Relaxed structures: CrMoO6

In CrMoO6, every Mo atom was replaced by S, Se, Te or Re. Each began in the structure of CrMoO6, and the atoms and the lattice relaxed within its symmetry.

CrMoO6 (P4/mmm), unstable to distortion according to a learned potential, relaxed in LAK (VASP):
{"group": "P4/mmm", "cell": {"a": 3.73, "c": 7.4}, "sites": [["Cr", "1a", 0, 0, 0], ["Mo", "1b", 0, 0, 0.5], ["O", "2e", 0, 0.5, 0.5], ["O", "2f", 0, 0.5, 0], ["O", "2g", 0, 0, 0.243]]}

CrSO6 (P4/mmm), spin-polarized, unstable to distortion according to a learned potential, relaxed in PBEsol (VASP) (doubtful):
{"group": "P4/mmm", "cell": {"a": 3.494, "c": 6.886}, "sites": [["Cr", "1a", 0, 0, 0], ["O", "2e", 0, 0.5, 0.5], ["O", "2f", 0, 0.5, 0], ["O", "2g", 0, 0, 0.2773], ["S", "1b", 0, 0, 0.5]]}

CrSO6 (P4/mmm), spin-polarized, unstable to distortion according to a learned potential, relaxed in LAK (VASP):
{"group": "P4/mmm", "cell": {"a": 3.54, "c": 6.984}, "sites": [["Cr", "1a", 0, 0, 0], ["O", "2e", 0, 0.5, 0.5], ["O", "2f", 0, 0.5, 0], ["O", "2g", 0, 0, 0.2855], ["S", "1b", 0, 0, 0.5]]}

CrSeO6 (P4/mmm), unstable to distortion according to a learned potential, relaxed in PBEsol (VASP):
{"group": "P4/mmm", "cell": {"a": 3.598, "c": 7.207}, "sites": [["Cr", "1a", 0, 0, 0], ["O", "2e", 0, 0.5, 0.5], ["O", "2f", 0, 0.5, 0], ["O", "2g", 0, 0, 0.2482], ["Se", "1b", 0, 0, 0.5]]}

CrSeO6 (P4/mmm), unstable to distortion according to a learned potential, relaxed in LAK (VASP):
{"group": "P4/mmm", "cell": {"a": 3.591, "c": 7.184}, "sites": [["Cr", "1a", 0, 0, 0], ["O", "2e", 0, 0.5, 0.5], ["O", "2f", 0, 0.5, 0], ["O", "2g", 0, 0, 0.2541], ["Se", "1b", 0, 0, 0.5]]}

CrTeO6 (P4/mmm), unstable to distortion according to a learned potential, relaxed in r2SCAN (VASP):
{"group": "P4/mmm", "cell": {"a": 3.685, "c": 7.358}, "sites": [["Cr", "1a", 0, 0, 0], ["O", "2e", 0, 0.5, 0.5], ["O", "2f", 0, 0.5, 0], ["O", "2g", 0, 0, 0.2441], ["Te", "1b", 0, 0, 0.5]]}

CrTeO6 (P4/mmm), unstable to distortion according to a learned potential, relaxed in PBEsol (VASP):
{"group": "P4/mmm", "cell": {"a": 3.701, "c": 7.377}, "sites": [["Cr", "1a", 0, 0, 0], ["O", "2e", 0, 0.5, 0.5], ["O", "2f", 0, 0.5, 0], ["O", "2g", 0, 0, 0.2418], ["Te", "1b", 0, 0, 0.5]]}

CrTeO6 (P4/mmm), unstable to distortion according to a learned potential, relaxed in LAK (VASP):
{"group": "P4/mmm", "cell": {"a": 3.696, "c": 7.379}, "sites": [["Cr", "1a", 0, 0, 0], ["O", "2e", 0, 0.5, 0.5], ["O", "2f", 0, 0.5, 0], ["O", "2g", 0, 0, 0.2445], ["Te", "1b", 0, 0, 0.5]]}

CrReO6 (P4/mmm), unstable to distortion according to a learned potential, relaxed in r2SCAN (VASP):
{"group": "P4/mmm", "cell": {"a": 3.694, "c": 7.367}, "sites": [["Cr", "1a", 0, 0, 0], ["O", "2e", 0, 0.5, 0.5], ["O", "2f", 0, 0.5, 0], ["O", "2g", 0, 0, 0.2511], ["Re", "1b", 0, 0, 0.5]]}

CrReO6 (P4/mmm), unstable to distortion according to a learned potential, relaxed in PBEsol (VASP):
{"group": "P4/mmm", "cell": {"a": 3.692, "c": 7.347}, "sites": [["Cr", "1a", 0, 0, 0], ["O", "2e", 0, 0.5, 0.5], ["O", "2f", 0, 0.5, 0], ["O", "2g", 0, 0, 0.249], ["Re", "1b", 0, 0, 0.5]]}

CrReO6 (P4/mmm), unstable to distortion according to a learned potential, relaxed in LAK (VASP):
{"group": "P4/mmm", "cell": {"a": 3.712, "c": 7.404}, "sites": [["Cr", "1a", 0, 0, 0], ["O", "2e", 0, 0.5, 0.5], ["O", "2f", 0, 0.5, 0], ["O", "2g", 0, 0, 0.2514], ["Re", "1b", 0, 0, 0.5]]}

CrReO6 (P4/mmm), held on the lattice of CrMoO6, relaxed in r2SCAN (VASP):
{"group": "P4/mmm", "cell": {"a": 3.715, "c": 7.37}, "sites": [["Cr", "1a", 0, 0, 0], ["O", "2e", 0, 0.5, 0.5], ["O", "2f", 0, 0.5, 0], ["O", "2g", 0, 0, 0.2512], ["Re", "1b", 0, 0, 0.5]]}

CrReO6 (P4/mmm), held on the lattice of CrMoO6, relaxed in PBEsol (VASP):
{"group": "P4/mmm", "cell": {"a": 3.708, "c": 7.353}, "sites": [["Cr", "1a", 0, 0, 0], ["O", "2e", 0, 0.5, 0.5], ["O", "2f", 0, 0.5, 0], ["O", "2g", 0, 0, 0.2491], ["Re", "1b", 0, 0, 0.5]]}

CrReO6 (P4/mmm), held on the lattice of CrMoO6, relaxed in LAK (VASP):
{"group": "P4/mmm", "cell": {"a": 3.73, "c": 7.4}, "sites": [["Cr", "1a", 0, 0, 0], ["O", "2e", 0, 0.5, 0.5], ["O", "2f", 0, 0.5, 0], ["O", "2g", 0, 0, 0.2514], ["Re", "1b", 0, 0, 0.5]]}
